Crystal record: PbZn4S3Se2 (I-4m2)

This crystal was built from CdZn4S3Se2 (I-4m2; itself made from ZnS by substitution) by replacing Cd by Pb.

How was it computed?
VASP relaxed the cell in PBEsol, with PBE PAW potentials (S, Zn, Se, Pb_d), a 450 eV cutoff, Gaussian smearing of 0.02 eV. That geometry also served for the hybrid HSE06 (VASP). A copy was also relaxed with the machine-learned potential PET-MAD-S 1.6.

Computing times, on virtual CPUs of a shared Intel Xeon server
Method | k-points | One run
PBEsol (VASP) | 6×6×6 | 2.7 min on 1 CPU
r2SCAN (VASP) | 6×6×6 | 3.6 min on 6 CPUs
DD-r2SCANH (VASP) | 3×3×3 | 6.3 min on 6 CPUs
HSE06 (VASP) | 3×3×3 | 4.8 min on 6 CPUs
PET-MAD-S 1.6 | n/a | under 1 s on 1 CPU
One run is the wall time to compute the 10-atom cell from scratch, at fixed geometry with those k-points, plus any analysis of its bands, orbitals and charges, which differs between methods. One run of DD-r2SCANH (VASP) leaves out the run for its permittivity.

A machine-learned potential finds that this structure, once disturbed, distorts and gains at least 34 meV per atom. Spin-orbit coupling is left out of the properties listed below, though the crystal holds Pb. The formation energy's elemental references include the S8 molecule.

Where are the atoms?
data_PbZn4S3Se2
_symmetry_space_group_name_H-M 'I-4m2'
_symmetry_Int_Tables_number 119
_cell_length_a 3.931
_cell_length_b 3.931
_cell_length_c 29.582
_cell_angle_alpha 90
_cell_angle_beta 90
_cell_angle_gamma 90
loop_
_atom_site_label
_atom_site_fract_x
_atom_site_fract_y
_atom_site_fract_z
S1 0 0.5 0.1636
S2 0.5 0 0.25
Zn1 0 0 0.3797
Zn2 0 0 0.2068
Se1 0.5 0 0.072
Pb1 0 0 0

What is known of its stability?
At 0 K, PBEsol finds it unstable, with imaginary vibration at the zone centre (down to 45i cm⁻¹).

What does the calculation predict?
Property | Method and value
Band gap (eV) | PBEsol gives 0.90, HSE06 gives 1.58
Formation energy (eV/atom) | PBEsol gives −0.616, PET-MAD-S 1.6 gives −0.809
Volume per atom (Å³) | PBEsol gives 22.86, PET-MAD-S 1.6 gives 23.32
Harmonic-mean electron mass (m_e) | PBEsol gives 0.605

In PBEsol the gap is indirect; the valence edge is mainly Se p and S p. r2SCAN in the program VASP disagrees on the harmonic-mean electron mass, giving 0.783 m_e.